Relaxed structures: NbPd14Al

One point defect at a time was put into NbPd14Al: Pd vacancy (site 2 of 5); Nb-on-Pd antisite (site 5 of 5); O interstitial. The perfect cell has 32 atoms. Its lattice was held, and the atoms relaxed.

A neutral Pd vacancy (site 2 of 5) in NbPd14Al (P4/mmm), 32-atom cell, relaxed in r2SCAN:
{"group": "I4/mmm", "cell": {"a": 7.832, "c": 15.579}, "sites": [["Al", "4e", 0, 0, 0.2514], ["Nb", "4d", 0, 0.5, 0.25], ["Pd", "2a", 0, 0, 0], ["Pd", "4c", 0, 0.5, 0], ["Pd", "8f", 0.25, 0.25, 0.25], ["Pd", "8h", 0.25, 0.25, 0], ["Pd", "16n", 0, 0.2484, 0.3731], ["Pd", "16n", 0, 0.2506, 0.1291]]}

A neutral Pd vacancy (site 2 of 5) in NbPd14Al (P4/mmm), 32-atom cell, relaxed in PBEsol:
{"group": "I4/mmm", "cell": {"a": 7.766, "c": 15.491}, "sites": [["Al", "4e", 0, 0, 0.2513], ["Nb", "4d", 0, 0.5, 0.25], ["Pd", "2a", 0, 0, 0], ["Pd", "4c", 0, 0.5, 0], ["Pd", "8f", 0.25, 0.25, 0.25], ["Pd", "8h", 0.2499, 0.2499, 0], ["Pd", "16n", 0, 0.2482, 0.374], ["Pd", "16n", 0, 0.2505, 0.1282]]}

A neutral Nb-on-Pd antisite (site 5 of 5) in NbPd14Al (P4/mmm), 32-atom cell, relaxed in r2SCAN:
32
Lattice="-5.538 5.538 0 -5.538 -5.538 0 0 -5.538 7.7893" pbc="T T T"
Pd -5.376 -2.892 0.036
Pd -8.43 0.162 0.036
Al -2.783 2.755 0.005
Pd -6.936 -1.398 1.782
Pd -6.87 -4.177 1.887
Pd -4.119 -1.426 1.907
Pd -1.382 -1.382 1.855
Pd -9.715 -1.332 1.887
Pd -6.964 1.419 1.907
Pd -4.152 1.386 1.895
Nb -4.141 -4.141 2.232
Pd -5.543 -8.294 3.891
Pd -8.294 -5.543 3.891
Pd -5.543 -5.543 3.894
Pd -8.31 -2.772 3.859
Pd -2.752 -2.752 3.903
Pd -5.564 -2.744 3.881
Pd -8.282 -0.026 3.881
Pd -5.539 -0.001 3.866
Pd -9.697 -4.159 5.82
Pd -4.173 -6.94 5.897
Pd -6.94 -4.173 5.897
Pd -4.155 -4.155 5.878
Pd -1.391 -4.126 5.91
Pd -6.939 -1.401 5.897
Pd -4.126 -1.391 5.91
Pd -6.935 -6.935 6.013
Al -8.242 -2.704 7.702
Nb -5.606 -0.068 7.654
Nb -5.538 -5.538 7.774
Pd -2.8 -5.516 7.786
Pd -5.516 -2.8 7.786

A neutral Nb-on-Pd antisite (site 5 of 5) in NbPd14Al (P4/mmm), 32-atom cell, relaxed in PBEsol:
32
Lattice="-5.4911 5.4911 0 -5.4911 -5.4911 0 0 -5.4911 7.7455" pbc="T T T"
Pd -5.362 -2.842 0.026
Pd -8.333 0.129 0.026
Al -2.748 2.743 0.006
Pd -6.875 -1.384 1.811
Pd -6.816 -4.14 1.888
Pd -4.087 -1.413 1.902
Pd -1.371 -1.371 1.861
Pd -9.631 -1.325 1.888
Pd -6.904 1.404 1.902
Pd -4.118 1.373 1.892
Nb -4.108 -4.108 2.19
Pd -8.242 -2.751 3.846
Pd -5.49 0.001 3.85
Pd -5.494 -8.229 3.869
Pd -8.229 -5.494 3.869
Pd -5.494 -5.494 3.871
Pd -5.516 -2.723 3.865
Pd -2.734 -2.734 3.879
Pd -8.214 -0.025 3.865
Pd -9.614 -4.123 5.799
Pd -4.12 -4.12 5.84
Pd -6.873 -6.873 5.938
Pd -4.135 -6.878 5.851
Pd -6.878 -4.135 5.851
Pd -1.379 -4.095 5.862
Pd -6.877 -1.386 5.856
Pd -4.095 -1.379 5.862
Nb -5.556 -0.065 7.627
Nb -5.497 -5.497 7.737
Pd -2.772 -5.469 7.743
Pd -5.469 -2.772 7.743
Al -8.175 -2.684 7.659

A neutral O interstitial in NbPd14Al (P4/mmm), 32-atom cell, relaxed in r2SCAN:
{"group": "Imm2", "cell": {"a": 7.832, "b": 15.579, "c": 7.832}, "sites": [["Al", "2a", 0, 0, 0.482], ["Al", "2b", 0, 0.5, 0.5038], ["Nb", "2a", 0, 0, 0.9897], ["Nb", "2b", 0, 0.5, 0.9877], ["O", "2a", 0, 0, 0.7265], ["Pd", "4c", 0.2108, 0.5, 0.2493], ["Pd", "4c", 0.2459, 0, 0.2395], ["Pd", "4d", 0, 0.1215, 0.2392], ["Pd", "4d", 0, 0.1361, 0.7491], ["Pd", "4d", 0, 0.2505, 0.4931], ["Pd", "4d", 0, 0.2528, 0.9924], ["Pd", "4d", 0, 0.3685, 0.2401], ["Pd", "4d", 0, 0.3807, 0.7445], ["Pd", "8e", 0.2456, 0.1192, 0.4941], ["Pd", "8e", 0.2473, 0.378, 0.4918], ["Pd", "8e", 0.2481, 0.2463, 0.2431]]}

A neutral O interstitial in NbPd14Al (P4/mmm), 32-atom cell, relaxed in PBEsol:
{"group": "Imm2", "cell": {"a": 7.766, "b": 15.491, "c": 7.766}, "sites": [["Al", "2a", 0, 0, 0.4786], ["Al", "2b", 0, 0.5, 0.5026], ["Nb", "2a", 0, 0, 0.9921], ["Nb", "2b", 0, 0.5, 0.9883], ["O", "2a", 0, 0, 0.7286], ["Pd", "4c", 0.2154, 0.5, 0.2487], ["Pd", "4c", 0.247, 0, 0.2396], ["Pd", "4d", 0, 0.1223, 0.2393], ["Pd", "4d", 0, 0.1355, 0.748], ["Pd", "4d", 0, 0.2506, 0.493], ["Pd", "4d", 0, 0.2526, 0.9927], ["Pd", "4d", 0, 0.3696, 0.2405], ["Pd", "4d", 0, 0.3795, 0.7445], ["Pd", "8e", 0.246, 0.1203, 0.4939], ["Pd", "8e", 0.2474, 0.3771, 0.4922], ["Pd", "8e", 0.248, 0.2469, 0.2431]]}
